Relaxed structures: Co2PtAl

In Co2PtAl, every Pt atom was replaced by Ni or Cu. Each began in the structure of Co2PtAl, and the atoms and the lattice relaxed within its symmetry.

Co2NiAl (Pmmm), held on the lattice of Co2PtAl, spin-polarized, relaxed in PBEsol (VASP):
{"group": "Pmmm", "cell": {"a": 2.652, "b": 3.593, "c": 5.137}, "sites": [["Al", "1h", 0.5, 0.5, 0.5], ["Co", "2q", 0, 0, 0.2384], ["Ni", "1f", 0.5, 0.5, 0]]}
